Orthorhombic Hf5Ga from first principles

The starting structure is a calculated one from the Alexandria database (agm001193339).

Method
Our DFT code relaxed the cell in r2SCAN, with our DFT code's soft PAW datasets, plane waves to 500 eV, Gaussian smearing of 0.1 eV. That geometry also served for the hybrid HSE06 (our DFT code). A copy was also relaxed with PBEsol (our DFT code) and the machine-learned potential PET-MAD-S 1.6.

Computing times, on virtual CPUs of a shared AMD EPYC server
Method | k-points | One run
r2SCAN (our DFT code) | 10×10×9 | 2.2 min on 1 CPU
r2SCAN (VASP) | 10×10×9 | not given
PBEsol (our DFT code) | 10×10×9 | 76 s on 1 CPU
r2SCAN+SOC (our DFT code) | 10×10×9 | 92 s on 4 CPUs
SCAN+rVV10 (VASP) | 10×10×9 | not given
HSE06 (our DFT code) | 10×10×9 | 75 s on 16 CPUs
PET-MAD-S 1.6 | n/a | under 1 s on 1 CPU
One run is the wall time to compute the 6-atom cell from scratch, at fixed geometry with those k-points, plus any analysis of its bands, orbitals and charges, which differs between methods.

HSE06 tends to make a metal's bands too wide and its moments too large, so a GGA is often nearer to measurement. The density of states is a broadened average over interpolated bands, and can be 20% or more from the value at the Fermi level itself.

Structure
data_Hf5Ga
_symmetry_space_group_name_H-M 'Cmmm'
_symmetry_Int_Tables_number 65
_cell_length_a 4.348
_cell_length_b 13.246
_cell_length_c 4.322
_cell_angle_alpha 90
_cell_angle_beta 90
_cell_angle_gamma 90
loop_
_atom_site_label
_atom_site_fract_x
_atom_site_fract_y
_atom_site_fract_z
Ga1 0 0.5 0.5
Hf1 0 0 0
Hf2 0 0.3365 0
Hf3 0 0.1641 0.5

Properties
Property | Method and value
Formation energy (eV/atom) | r2SCAN gives −0.137, PBEsol gives −0.158, PET-MAD-S 1.6 gives −0.132
Volume per atom (Å³) | r2SCAN gives 20.75, PBEsol gives 20.11, PET-MAD-S 1.6 gives 20.70
Bulk modulus (GPa) | PBEsol gives 114, PET-MAD-S 1.6 gives 94
Density of states at E_F (states/eV per atom) | r2SCAN gives 0.97, HSE06 gives 0.77, PBEsol gives 1.01
Shear modulus (GPa) | PBEsol gives 44, PET-MAD-S 1.6 gives 47
Debye temperature from elasticity (K) | PBEsol gives 224, PET-MAD-S 1.6 gives 230
Highest phonon at Γ (cm⁻¹) | PBEsol gives 155, PET-MAD-S 1.6 gives 151

It has no band gap in r2SCAN, and the states at the Fermi level are mainly Hf d. It has none in HSE06 either.

Stability
At 0 K, PBEsol finds no imaginary vibration at the zone centre.